Crystal record: ScGa5B2N8 (P3m1)

This crystal was modelled from ScAl5B2N8 (P3m1; itself made from AlN by substitution) by replacing Al by Ga.

HSE06: hybrid DFT (VASP), gave the structure
r2SCAN: meta-GGA DFT (VASP), relaxed for itself
PET-OMat-S: machine-learned potential, relaxed for itself

Computing times, on virtual CPUs of a shared Intel Xeon server
Method | k-points | One run
HSE06 (VASP) | 5×5×1 | 13 min on 16 CPUs
r2SCAN (VASP) | 9×9×1 | 5.1 min on 1 CPU
TM (VASP) | 9×9×1 | 2.6 min on 2 CPUs
r2SCANh (VASP) | 5×5×1 | 6.2 min on 16 CPUs
PET-OMat-S | n/a | under 1 s on 1 CPU
One run is the wall time to compute the 16-atom cell from scratch, at fixed geometry with those k-points, plus any analysis of its bands, orbitals and charges, which differs between methods. Semilocal runs correct the energies, forces and stresses of HSE06 (VASP) for a coarse k-mesh, and a single run's time leaves them out.

A machine-learned potential finds that this structure, once disturbed, distorts and gains at least 211 meV per atom. The HSE06 k-mesh is coarse, which can put its gap about 0.05 eV off.

Property | HSE06 | r2SCAN | PET-OMat-S
Band gap (eV) | 3.17 | 2.27 | n/a
Formation energy (eV/atom) | −0.569 | −0.649 | −0.508
Volume per atom (Å³) | 10.39 | 10.48 | 10.70
Harmonic-mean electron mass (m_e) | 0.858 | 0.875 | n/a
Harmonic-mean hole mass (m_e) | 0.72 | 0.71 | n/a

In HSE06 the gap is indirect; the valence edge is mainly N p.

At 0 K, PET-OMat-S finds it unstable, with imaginary vibration at the zone centre (down to 143i cm⁻¹).

The crystal is trigonal (P3m1). Its primitive cell in fractional coordinates:
a, b, c = 3.091, 3.091, 20.092 Å; α, β, γ = 90°, 90°, 120°
B 0.6667 0.3333 0.13
B 0.6667 0.3333 0.8834
N 0.6667 0.3333 0.2049
N 0.3333 0.6667 0.1044
N 0.6667 0.3333 0.4654
N 0.3333 0.6667 0.3346
N 0.6667 0.3333 0.7268
N 0.3333 0.6667 0.5961
N 0.6667 0.3333 0.9567
N 0.3333 0.6667 0.8584
Ga 0.3333 0.6667 0.2385
Ga 0.6667 0.3333 0.3694
Ga 0.3333 0.6667 0.5001
Ga 0.6667 0.3333 0.6308
Ga 0.3333 0.6667 0.7616
Sc 0.3333 0.6667 0.999